Relaxed structures: C20H8N2S4

Hydrostatic pressure was applied to C20H8N2S4. The atoms and the lattice relaxed at each pressure.

C20H8N2S4 (P21), at 4.5 GPa, relaxed in rVV10 (our DFT code):
{"group": "P2_1", "cell": {"a": 12.475, "b": 3.611, "c": 15.119, "beta": 93.22}, "sites": [["C", "2a", 0.0075, 0.9162, 0.0878], ["C", "2a", 0.0081, 0.6015, 0.5855], ["C", "2a", 0.0246, 0.2581, 0.8365], ["C", "2a", 0.0337, 0.8012, 0.6603], ["C", "2a", 0.0586, 0.3955, 0.2941], ["C", "2a", 0.0624, 0.5943, 0.2136], ["C", "2a", 0.1536, 0.2631, 0.3357], ["C", "2a", 0.1603, 0.6349, 0.1744], ["C", "2a", 0.2544, 0.3007, 0.2975], ["C", "2a", 0.2575, 0.483, 0.2122], ["C", "2a", 0.3435, 0.0148, 0.9389], ["C", "2a", 0.3541, 0.2717, 0.5559], ["C", "2a", 0.3691, 0.729, 0.7909], ["C", "2a", 0.3711, 0.5659, 0.7056], ["C", "2a", 0.4338, 0.1772, 0.2946], ["C", "2a", 0.4361, 0.3489, 0.2089], ["C", "2a", 0.4478, 0.0295, 0.9168], ["C", "2a", 0.4579, 0.3579, 0.5804], ["C", "2a", 0.4642, 0.8658, 0.8332], ["C", "2a", 0.469, 0.5319, 0.6647], ["H", "2a", 0.0425, 0.5575, 0.9619], ["H", "2a", 0.0626, 0.4893, 0.5394], ["H", "2a", 0.1068, 0.2624, 0.8166], ["H", "2a", 0.1151, 0.8782, 0.682], ["H", "2a", 0.3095, 0.1211, 0.9982], ["H", "2a", 0.3244, 0.1431, 0.4945], ["H", "2a", 0.4744, 0.7976, 0.4591], ["H", "2a", 0.4876, 0.6537, 0.0424], ["N", "2a", 0.3428, 0.1522, 0.3376], ["N", "2a", 0.3479, 0.5004, 0.1685], ["S", "2a", 0.1288, 0.0318, 0.433], ["S", "2a", 0.1441, 0.8695, 0.0745], ["S", "2a", 0.2616, 0.801, 0.8567], ["S", "2a", 0.2669, 0.3931, 0.6367]]}

C20H8N2S4 (P21), at 4.5 GPa, relaxed in optPBE-vdW (VASP):
{"group": "P2_1", "cell": {"a": 12.533, "b": 3.633, "c": 15.219, "beta": 93.17}, "sites": [["C", "2a", 0.0073, 0.605, 0.5858], ["C", "2a", 0.0084, 0.9123, 0.0884], ["C", "2a", 0.024, 0.2569, 0.8362], ["C", "2a", 0.0332, 0.8034, 0.6601], ["C", "2a", 0.0586, 0.3958, 0.294], ["C", "2a", 0.0624, 0.5928, 0.2137], ["C", "2a", 0.1532, 0.2629, 0.3351], ["C", "2a", 0.1599, 0.6312, 0.1746], ["C", "2a", 0.2537, 0.2992, 0.297], ["C", "2a", 0.2567, 0.4799, 0.2122], ["C", "2a", 0.3453, 0.0155, 0.9375], ["C", "2a", 0.3557, 0.2736, 0.5578], ["C", "2a", 0.3712, 0.7308, 0.7907], ["C", "2a", 0.3733, 0.5673, 0.7061], ["C", "2a", 0.4323, 0.1767, 0.2942], ["C", "2a", 0.4347, 0.3479, 0.209], ["C", "2a", 0.4494, 0.0298, 0.9158], ["C", "2a", 0.4593, 0.3577, 0.5818], ["C", "2a", 0.466, 0.8662, 0.8327], ["C", "2a", 0.4707, 0.5322, 0.6654], ["H", "2a", 0.041, 0.554, 0.961], ["H", "2a", 0.0614, 0.4944, 0.5397], ["H", "2a", 0.1057, 0.2641, 0.8163], ["H", "2a", 0.1142, 0.8805, 0.6815], ["H", "2a", 0.3113, 0.1218, 0.9963], ["H", "2a", 0.3255, 0.1447, 0.4972], ["H", "2a", 0.4735, 0.7956, 0.4575], ["H", "2a", 0.4864, 0.653, 0.0436], ["N", "2a", 0.3417, 0.1519, 0.3369], ["N", "2a", 0.3468, 0.4977, 0.1689], ["S", "2a", 0.1287, 0.0343, 0.4317], ["S", "2a", 0.144, 0.8627, 0.0755], ["S", "2a", 0.2643, 0.8039, 0.8558], ["S", "2a", 0.2695, 0.3964, 0.6381]]}

C20H8N2S4 (P21), at 4.5 GPa, relaxed in r2SCAN+D3(BJ) (our DFT code):
{"group": "P2_1", "cell": {"a": 12.448, "b": 3.58, "c": 15.125, "beta": 93.18}, "sites": [["C", "2a", 0.007, 0.6064, 0.5852], ["C", "2a", 0.0084, 0.9102, 0.0877], ["C", "2a", 0.024, 0.2561, 0.8365], ["C", "2a", 0.033, 0.8039, 0.6598], ["C", "2a", 0.0588, 0.396, 0.2942], ["C", "2a", 0.0625, 0.5926, 0.2136], ["C", "2a", 0.1535, 0.263, 0.3355], ["C", "2a", 0.1601, 0.6306, 0.1744], ["C", "2a", 0.2541, 0.2992, 0.2973], ["C", "2a", 0.257, 0.4794, 0.2123], ["C", "2a", 0.3452, 0.0136, 0.9375], ["C", "2a", 0.3553, 0.2754, 0.5567], ["C", "2a", 0.3707, 0.7316, 0.7902], ["C", "2a", 0.3727, 0.569, 0.7053], ["C", "2a", 0.4327, 0.1773, 0.2946], ["C", "2a", 0.4349, 0.3478, 0.2093], ["C", "2a", 0.4494, 0.0277, 0.9159], ["C", "2a", 0.459, 0.3596, 0.5809], ["C", "2a", 0.4657, 0.8659, 0.8325], ["C", "2a", 0.4703, 0.5334, 0.6647], ["H", "2a", 0.041, 0.5507, 0.962], ["H", "2a", 0.061, 0.4962, 0.5388], ["H", "2a", 0.1057, 0.264, 0.8167], ["H", "2a", 0.1141, 0.8808, 0.6812], ["H", "2a", 0.3111, 0.1191, 0.9964], ["H", "2a", 0.3253, 0.1463, 0.496], ["H", "2a", 0.4738, 0.7981, 0.4585], ["H", "2a", 0.4863, 0.6495, 0.0432], ["N", "2a", 0.3421, 0.1525, 0.3372], ["N", "2a", 0.347, 0.4968, 0.1692], ["S", "2a", 0.1289, 0.0361, 0.4325], ["S", "2a", 0.144, 0.8603, 0.0749], ["S", "2a", 0.264, 0.8047, 0.8554], ["S", "2a", 0.269, 0.3984, 0.6369]]}

C20H8N2S4 (P21), at 4.5 GPa, relaxed in HSE06+D3(BJ) (our DFT code):
{"group": "P2_1", "cell": {"a": 12.406, "b": 3.578, "c": 15.097, "beta": 93.12}, "sites": [["C", "2a", 0.0075, 0.6081, 0.585], ["C", "2a", 0.0085, 0.9083, 0.0874], ["C", "2a", 0.0245, 0.2553, 0.837], ["C", "2a", 0.0337, 0.8046, 0.6595], ["C", "2a", 0.0583, 0.3956, 0.2942], ["C", "2a", 0.0622, 0.5911, 0.2133], ["C", "2a", 0.1529, 0.2631, 0.3356], ["C", "2a", 0.1597, 0.6281, 0.174], ["C", "2a", 0.2538, 0.2992, 0.2971], ["C", "2a", 0.2568, 0.4771, 0.2122], ["C", "2a", 0.3442, 0.0123, 0.9371], ["C", "2a", 0.3549, 0.2771, 0.5568], ["C", "2a", 0.3706, 0.7319, 0.7903], ["C", "2a", 0.3726, 0.5692, 0.7051], ["C", "2a", 0.4327, 0.179, 0.2947], ["C", "2a", 0.435, 0.3478, 0.2094], ["C", "2a", 0.4485, 0.0275, 0.916], ["C", "2a", 0.4586, 0.3619, 0.5805], ["C", "2a", 0.4653, 0.8659, 0.8324], ["C", "2a", 0.47, 0.5354, 0.6645], ["H", "2a", 0.0411, 0.5485, 0.9625], ["H", "2a", 0.0617, 0.4986, 0.5383], ["H", "2a", 0.1065, 0.2626, 0.8175], ["H", "2a", 0.115, 0.8818, 0.6806], ["H", "2a", 0.3098, 0.1171, 0.9961], ["H", "2a", 0.3249, 0.1482, 0.496], ["H", "2a", 0.4741, 0.8013, 0.4592], ["H", "2a", 0.4873, 0.6499, 0.0429], ["N", "2a", 0.342, 0.1551, 0.337], ["N", "2a", 0.347, 0.4945, 0.1694], ["S", "2a", 0.1284, 0.0373, 0.4324], ["S", "2a", 0.144, 0.8576, 0.0748], ["S", "2a", 0.2635, 0.8033, 0.8552], ["S", "2a", 0.2689, 0.3978, 0.6372]]}

C20H8N2S4 (P21), at 4.5 GPa, relaxed in rev-vdW-DF2 (CP2K):
{"group": "P2_1", "cell": {"a": 12.515, "b": 3.578, "c": 15.151, "beta": 93.18}, "sites": [["C", "2a", 0.0077, 0.5975, 0.5856], ["C", "2a", 0.008, 0.9199, 0.088], ["C", "2a", 0.0242, 0.2605, 0.8363], ["C", "2a", 0.0333, 0.8001, 0.6602], ["C", "2a", 0.0587, 0.3947, 0.2941], ["C", "2a", 0.0626, 0.5955, 0.2137], ["C", "2a", 0.1534, 0.2603, 0.3355], ["C", "2a", 0.1601, 0.6358, 0.1746], ["C", "2a", 0.254, 0.2983, 0.2972], ["C", "2a", 0.2569, 0.4822, 0.2123], ["C", "2a", 0.3456, 0.0248, 0.9382], ["C", "2a", 0.3556, 0.2662, 0.5566], ["C", "2a", 0.3706, 0.7318, 0.7908], ["C", "2a", 0.3725, 0.5651, 0.7059], ["C", "2a", 0.4327, 0.1736, 0.2942], ["C", "2a", 0.435, 0.3478, 0.2089], ["C", "2a", 0.4497, 0.0361, 0.9161], ["C", "2a", 0.4593, 0.3499, 0.5814], ["C", "2a", 0.4656, 0.8677, 0.8328], ["C", "2a", 0.4702, 0.5274, 0.6653], ["H", "2a", 0.0422, 0.5621, 0.9619], ["H", "2a", 0.0623, 0.4836, 0.5394], ["H", "2a", 0.1064, 0.266, 0.8163], ["H", "2a", 0.1147, 0.8794, 0.6818], ["H", "2a", 0.3119, 0.1363, 0.9975], ["H", "2a", 0.3259, 0.1353, 0.4952], ["H", "2a", 0.4727, 0.7847, 0.4576], ["H", "2a", 0.4852, 0.6613, 0.0435], ["N", "2a", 0.342, 0.1468, 0.3376], ["N", "2a", 0.3471, 0.5009, 0.1682], ["S", "2a", 0.129, 0.0259, 0.4327], ["S", "2a", 0.1444, 0.8724, 0.0747], ["S", "2a", 0.2632, 0.8092, 0.8563], ["S", "2a", 0.2682, 0.3928, 0.637]]}

C20H8N2S4 (P21), at 6 GPa, relaxed in rVV10 (our DFT code):
{"group": "P2_1", "cell": {"a": 12.409, "b": 3.552, "c": 14.972, "beta": 93.22}, "sites": [["C", "2a", 0.006, 0.9263, 0.0875], ["C", "2a", 0.0084, 0.5919, 0.5852], ["C", "2a", 0.0256, 0.2639, 0.8362], ["C", "2a", 0.0341, 0.7961, 0.6604], ["C", "2a", 0.0588, 0.3952, 0.2945], ["C", "2a", 0.0625, 0.5992, 0.2137], ["C", "2a", 0.1542, 0.2621, 0.3365], ["C", "2a", 0.1605, 0.6432, 0.1741], ["C", "2a", 0.2553, 0.3023, 0.2979], ["C", "2a", 0.2581, 0.4882, 0.2119], ["C", "2a", 0.3423, 0.0221, 0.9412], ["C", "2a", 0.3527, 0.2621, 0.5547], ["C", "2a", 0.367, 0.7279, 0.7919], ["C", "2a", 0.3689, 0.5616, 0.7059], ["C", "2a", 0.4351, 0.1749, 0.2944], ["C", "2a", 0.4372, 0.3493, 0.208], ["C", "2a", 0.4469, 0.0354, 0.9184], ["C", "2a", 0.4568, 0.3493, 0.5799], ["C", "2a", 0.4627, 0.8664, 0.8343], ["C", "2a", 0.4673, 0.5267, 0.6648], ["H", "2a", 0.0449, 0.5684, 0.9623], ["H", "2a", 0.0634, 0.4761, 0.5391], ["H", "2a", 0.1078, 0.2663, 0.8157], ["H", "2a", 0.1158, 0.8732, 0.6827], ["H", "2a", 0.3088, 0.1331, 0.001], ["H", "2a", 0.3236, 0.1306, 0.4927], ["H", "2a", 0.4747, 0.7869, 0.4593], ["H", "2a", 0.4877, 0.6621, 0.0412], ["N", "2a", 0.344, 0.1497, 0.3381], ["N", "2a", 0.3487, 0.5043, 0.1674], ["S", "2a", 0.1292, 0.0249, 0.4343], ["S", "2a", 0.1432, 0.8824, 0.0735], ["S", "2a", 0.2595, 0.8037, 0.8588], ["S", "2a", 0.2645, 0.3863, 0.6358]]}

C20H8N2S4 (P21), at 6 GPa, relaxed in optPBE-vdW (VASP):
{"group": "P2_1", "cell": {"a": 12.462, "b": 3.566, "c": 15.066, "beta": 93.17}, "sites": [["C", "2a", 0.007, 0.9222, 0.088], ["C", "2a", 0.0075, 0.5945, 0.5854], ["C", "2a", 0.0249, 0.2624, 0.8359], ["C", "2a", 0.0335, 0.7977, 0.6601], ["C", "2a", 0.0589, 0.3949, 0.2944], ["C", "2a", 0.0626, 0.5972, 0.2139], ["C", "2a", 0.154, 0.2613, 0.336], ["C", "2a", 0.1603, 0.639, 0.1742], ["C", "2a", 0.2548, 0.3005, 0.2975], ["C", "2a", 0.2576, 0.4847, 0.2119], ["C", "2a", 0.3437, 0.023, 0.9398], ["C", "2a", 0.3538, 0.2648, 0.5563], ["C", "2a", 0.3686, 0.7303, 0.7917], ["C", "2a", 0.3705, 0.5635, 0.7062], ["C", "2a", 0.434, 0.1748, 0.2941], ["C", "2a", 0.4362, 0.3487, 0.2082], ["C", "2a", 0.448, 0.036, 0.9174], ["C", "2a", 0.4578, 0.3497, 0.5811], ["C", "2a", 0.4641, 0.8673, 0.8338], ["C", "2a", 0.4686, 0.5275, 0.6654], ["H", "2a", 0.0434, 0.5647, 0.9615], ["H", "2a", 0.062, 0.4802, 0.5392], ["H", "2a", 0.1067, 0.2678, 0.8153], ["H", "2a", 0.1148, 0.8749, 0.682], ["H", "2a", 0.3101, 0.1337, 0.9992], ["H", "2a", 0.3243, 0.1331, 0.495], ["H", "2a", 0.4742, 0.7859, 0.458], ["H", "2a", 0.487, 0.6617, 0.0423], ["N", "2a", 0.3432, 0.1494, 0.3376], ["N", "2a", 0.3479, 0.5019, 0.1677], ["S", "2a", 0.1292, 0.0267, 0.4332], ["S", "2a", 0.1433, 0.8752, 0.0743], ["S", "2a", 0.2617, 0.8068, 0.8578], ["S", "2a", 0.2668, 0.3899, 0.637]]}

C20H8N2S4 (P21), at 6 GPa, relaxed in r2SCAN+D3(BJ) (our DFT code):
{"group": "P2_1", "cell": {"a": 12.379, "b": 3.52, "c": 14.978, "beta": 93.19}, "sites": [["C", "2a", 0.0071, 0.9199, 0.0873], ["C", "2a", 0.0073, 0.5972, 0.5848], ["C", "2a", 0.0248, 0.2619, 0.8363], ["C", "2a", 0.0333, 0.7994, 0.6599], ["C", "2a", 0.0592, 0.3958, 0.2946], ["C", "2a", 0.0627, 0.5973, 0.2137], ["C", "2a", 0.1544, 0.2619, 0.3364], ["C", "2a", 0.1605, 0.6385, 0.174], ["C", "2a", 0.2551, 0.3005, 0.2978], ["C", "2a", 0.2578, 0.4841, 0.2119], ["C", "2a", 0.3437, 0.0199, 0.9398], ["C", "2a", 0.3535, 0.2671, 0.5553], ["C", "2a", 0.3682, 0.7301, 0.7912], ["C", "2a", 0.37, 0.565, 0.7054], ["C", "2a", 0.4343, 0.175, 0.2945], ["C", "2a", 0.4363, 0.3479, 0.2085], ["C", "2a", 0.4481, 0.0325, 0.9175], ["C", "2a", 0.4575, 0.3521, 0.5802], ["C", "2a", 0.4639, 0.8658, 0.8336], ["C", "2a", 0.4683, 0.5287, 0.6647], ["H", "2a", 0.0433, 0.5611, 0.9626], ["H", "2a", 0.0617, 0.4835, 0.5384], ["H", "2a", 0.1067, 0.2679, 0.8158], ["H", "2a", 0.1147, 0.8768, 0.6818], ["H", "2a", 0.3101, 0.1298, 0.9992], ["H", "2a", 0.3241, 0.1356, 0.4938], ["H", "2a", 0.4744, 0.7891, 0.459], ["H", "2a", 0.4868, 0.6565, 0.0418], ["N", "2a", 0.3436, 0.1501, 0.3378], ["N", "2a", 0.348, 0.5003, 0.168], ["S", "2a", 0.1294, 0.0292, 0.4339], ["S", "2a", 0.1433, 0.8725, 0.0738], ["S", "2a", 0.2615, 0.8068, 0.8574], ["S", "2a", 0.2663, 0.3924, 0.6358]]}

C20H8N2S4 (P21), at 6 GPa, relaxed in HSE06+D3(BJ) (our DFT code):
{"group": "P2_1", "cell": {"a": 12.339, "b": 3.516, "c": 14.94, "beta": 93.13}, "sites": [["C", "2a", 0.007, 0.9192, 0.087], ["C", "2a", 0.0078, 0.5973, 0.5846], ["C", "2a", 0.0254, 0.2615, 0.8368], ["C", "2a", 0.0341, 0.7988, 0.6595], ["C", "2a", 0.0586, 0.3949, 0.2946], ["C", "2a", 0.0623, 0.5961, 0.2134], ["C", "2a", 0.1537, 0.2616, 0.3364], ["C", "2a", 0.16, 0.6369, 0.1737], ["C", "2a", 0.2549, 0.3008, 0.2976], ["C", "2a", 0.2576, 0.4828, 0.2119], ["C", "2a", 0.3427, 0.0197, 0.9395], ["C", "2a", 0.3531, 0.2671, 0.5555], ["C", "2a", 0.3681, 0.7307, 0.7913], ["C", "2a", 0.37, 0.5649, 0.7053], ["C", "2a", 0.4342, 0.1771, 0.2947], ["C", "2a", 0.4364, 0.3488, 0.2086], ["C", "2a", 0.4473, 0.0336, 0.9177], ["C", "2a", 0.4572, 0.3531, 0.5798], ["C", "2a", 0.4635, 0.8668, 0.8336], ["C", "2a", 0.4681, 0.5304, 0.6645], ["H", "2a", 0.0435, 0.5603, 0.9631], ["H", "2a", 0.0625, 0.4836, 0.538], ["H", "2a", 0.1077, 0.2664, 0.8167], ["H", "2a", 0.1157, 0.8763, 0.6813], ["H", "2a", 0.3088, 0.1294, 0.999], ["H", "2a", 0.3237, 0.1352, 0.4939], ["H", "2a", 0.4747, 0.7907, 0.4597], ["H", "2a", 0.4877, 0.6589, 0.0415], ["N", "2a", 0.3434, 0.1529, 0.3377], ["N", "2a", 0.348, 0.4992, 0.1682], ["S", "2a", 0.1288, 0.0292, 0.4338], ["S", "2a", 0.1432, 0.8716, 0.0737], ["S", "2a", 0.2611, 0.8058, 0.8572], ["S", "2a", 0.2663, 0.3904, 0.6363]]}

C20H8N2S4 (P21), at 6 GPa, relaxed in rev-vdW-DF2 (CP2K):
{"group": "P2_1", "cell": {"a": 12.442, "b": 3.519, "c": 14.993, "beta": 93.17}, "sites": [["C", "2a", 0.0063, 0.9302, 0.0877], ["C", "2a", 0.008, 0.5871, 0.5852], ["C", "2a", 0.0253, 0.2663, 0.8359], ["C", "2a", 0.0337, 0.7947, 0.6601], ["C", "2a", 0.059, 0.3943, 0.2946], ["C", "2a", 0.0626, 0.6006, 0.2139], ["C", "2a", 0.1541, 0.2594, 0.3363], ["C", "2a", 0.1603, 0.6449, 0.1743], ["C", "2a", 0.255, 0.3005, 0.2977], ["C", "2a", 0.2577, 0.4882, 0.2119], ["C", "2a", 0.3441, 0.0313, 0.9409], ["C", "2a", 0.354, 0.2562, 0.5555], ["C", "2a", 0.3681, 0.7305, 0.792], ["C", "2a", 0.37, 0.5608, 0.7063], ["C", "2a", 0.4342, 0.1721, 0.2939], ["C", "2a", 0.4363, 0.349, 0.2079], ["C", "2a", 0.4484, 0.0423, 0.9179], ["C", "2a", 0.458, 0.3415, 0.581], ["C", "2a", 0.4639, 0.8688, 0.8342], ["C", "2a", 0.4683, 0.5227, 0.6655], ["H", "2a", 0.045, 0.5729, 0.9623], ["H", "2a", 0.063, 0.4693, 0.5389], ["H", "2a", 0.1077, 0.2691, 0.8151], ["H", "2a", 0.1155, 0.874, 0.6824], ["H", "2a", 0.311, 0.1472, 0.0009], ["H", "2a", 0.325, 0.122, 0.4934], ["H", "2a", 0.4731, 0.7743, 0.4579], ["H", "2a", 0.4857, 0.6703, 0.042], ["N", "2a", 0.3434, 0.1451, 0.3381], ["N", "2a", 0.3479, 0.5056, 0.1669], ["S", "2a", 0.1295, 0.0186, 0.4342], ["S", "2a", 0.1433, 0.8863, 0.0737], ["S", "2a", 0.2608, 0.8105, 0.8588], ["S", "2a", 0.2656, 0.3854, 0.6362]]}
